Relaxed structures: KCrP2S7

One point defect at a time was put into KCrP2S7: P-on-S antisite (site 3 of 4); S vacancy (site 4 of 4); S interstitial. The perfect cell has 33 atoms. Its lattice was held, and the atoms relaxed.

A neutral P-on-S antisite (site 3 of 4) in KCrP2S7 (C2), 33-atom cell, spin-polarized, relaxed in PBE:
33
Lattice="-5.1511 4.8958 6.524 -5.1511 -4.8958 6.524 7.8099 0 6.5694" pbc="T T T"
K -0.45 -1.121 3.4
S -3.517 0.29 4.722
S 2.092 1.616 5.403
P -2.498 1.507 6.005
Cr 3.492 -0.003 6.547
S -5.171 -4.621 6.613
S -0.841 0.253 6.584
P -3.444 -3.376 6.997
P 0.863 1.509 7.025
S 0.438 -3.267 7.627
S -3.768 1.708 7.586
S -3.963 -1.612 7.892
S 0.285 3.235 7.931
S 4.661 -1.622 7.955
S 1.865 0.274 8.308
K -1.241 -0.83 9.93
S -0.03 -4.598 11.317
S -4.332 0.3 11.267
S -6.983 -1.718 11.568
S 1.583 -1.678 11.685
S -2.75 3.215 11.684
S -7.418 1.568 11.85
S 1.224 1.604 11.923
P 0.958 -3.372 12.622
P -3.389 1.51 12.594
Cr -6.075 -0.052 13.051
Cr 2.674 0.014 13.064
S -1.696 0.289 13.203
P 0.03 1.526 13.579
S -0.321 -3.223 14.198
P -7.54 0.128 14.785
S 1.071 0.302 14.843
K -2.083 -0.986 16.454

A neutral S vacancy (site 4 of 4) in KCrP2S7 (C2), 33-atom cell, spin-polarized, relaxed in PBE:
32
Lattice="-5.1511 4.8958 6.524 -5.1511 -4.8958 6.524 7.8099 0 6.5694" pbc="T T T"
K -0.34 -0.846 3.339
S -3.547 0.352 4.715
S 5.189 0.142 4.85
S 2.11 1.542 5.368
P -2.579 1.575 6.039
S -4.999 -4.589 6.589
Cr 3.484 -0.084 6.582
S -0.89 0.371 6.689
P -3.297 -3.273 6.94
P 0.888 1.567 7
S -3.935 1.739 7.55
S 4.91 1.571 7.676
S -3.901 -1.546 7.824
S 0.387 3.369 7.823
S 4.669 -1.67 7.983
S -2.166 -4.415 8.203
S 1.855 0.349 8.332
K -1.275 -0.881 10.122
S -4.282 0.244 11.081
S 1.58 -1.762 11.639
S -7.062 -1.653 11.594
S -7.247 1.71 11.805
S -2.912 3.161 11.833
S 1.005 1.466 11.886
P 1.029 -3.463 12.612
P -3.624 1.389 12.666
Cr -5.869 0.027 12.837
Cr 2.587 -0.007 13.017
S -1.881 0.241 13.436
P -0.111 1.432 13.612
S 0.995 0.193 14.807
K -2.14 -1.323 16.521

A neutral S interstitial in KCrP2S7 (C2), 33-atom cell, spin-polarized, relaxed in PBE:
34
Lattice="-5.1511 4.8958 6.524 -5.1511 -4.8958 6.524 7.8099 0 6.5694" pbc="T T T"
K -0.532 -1.366 3.176
S -3.464 0.078 4.74
S 2.154 -1.516 5.204
P -2.47 1.357 5.991
S -0.732 0.183 6.387
Cr 3.43 0.047 6.555
P -3.697 -3.568 6.904
P 0.832 1.523 7.074
S -3.645 1.389 7.667
S 4.6 -1.703 7.81
S -4.319 -1.903 7.892
S -0.355 -3.382 8.141
S 0.06 3.133 8.056
S 1.854 0.334 8.377
K -1.602 -0.76 9.46
S -0.246 -4.583 11.252
S -7.163 -1.773 11.62
S 1.366 -1.597 11.604
S -4.411 0.35 11.631
S -7.477 1.504 11.936
S 1.593 1.717 11.922
S -3.034 -3.112 12.046
P 0.833 -3.361 12.474
S -1.38 0.359 12.508
P -3.104 1.566 12.631
S 2.475 -4.697 12.715
Cr 2.686 -0.12 13.039
Cr -6.207 -0.142 13.183
P 0.201 1.562 13.386
S -0.244 -3.293 14.202
S -8.037 -0.013 14.733
S -3.455 1.608 14.707
S 1.046 0.321 14.769
K -2.003 -1.17 16.053
